Computed properties of Ta3Nb3Mo2 (R-3m)

Ta3Nb3Mo2 was built from Ta3Mo5 (Im-3m) by replacing 60% of the Mo by Nb in an ordered pattern.

How was it computed?
r2SCAN: meta-GGA DFT, gave the structure
HSE06: hybrid DFT, relaxed for itself
PBEsol: plane-wave DFT, relaxed for itself
HSE12+SOC: hybrid DFT, relaxed for itself

Computing times, on virtual CPUs of a shared AMD EPYC server
Method | k-points | One run
r2SCAN | 9×9×9 | 74 s on 1 CPU
PBEsol | 9×9×9 | 54 s on 1 CPU
r2SCAN+SOC | 9×9×9 | 79 s on 2 CPUs
HSE06 | 7×7×7 | 38 s on 8 CPUs
HSE12+SOC | 7×7×7 | 2.9 min on 16 CPUs
One run is the wall time to compute the 8-atom cell from scratch, at fixed geometry with those k-points, plus any analysis of its bands, orbitals and charges, which differs between methods.

HSE06 tends to make a metal's bands too wide and its moments too large, so a GGA is often nearer to measurement. HSE12+SOC tends to make a metal's bands too wide and its moments too large, so a GGA is often nearer to measurement. HSE12 is a refit of the screened hybrid HSE06, with more exact exchange. The density of states is a broadened average over interpolated bands, and can be 20% or more from the value at the Fermi level itself.

Where are the atoms?
The crystal is trigonal, R-3m (No. 166, hexagonal axes), with a = 9.135 Å, c = 5.748 Å. Its sites are Mo 3a (0, 0, 0), 3b (0, 0, 1/2); Nb 9d (0, 1/2, 1/2); Ta 9e (0, 1/2, 0).

What does the calculation predict?
Formation energy (eV/atom): r2SCAN gives −0.044, HSE06 gives −0.040, PBEsol gives −0.049
Volume per atom (Å³): r2SCAN gives 17.31, HSE06 gives 17.19, PBEsol gives 16.91, HSE12+SOC gives 17.22
Bulk modulus (GPa): r2SCAN gives 207, HSE06 gives 212, PBEsol gives 214
Density of states within 0.4 eV of E_F (states/eV per atom): r2SCAN gives 1.08, HSE06 gives 0.94, PBEsol gives 1.09, HSE12+SOC gives 0.87
Shear modulus (GPa): r2SCAN gives 38
Debye temperature from elasticity (K): r2SCAN gives 231

It has no band gap in r2SCAN, and the states at the Fermi level are mainly Nb d and Ta d. It has none in HSE06 or HSE12+SOC either.

What is known of its stability?
At 0 K, PBEsol finds no imaginary vibration at the zone centre. Its r2SCAN energy of mixing from Ta3Mo5 and Ta3Nb5 in the Im-3m structure is +21 meV/atom.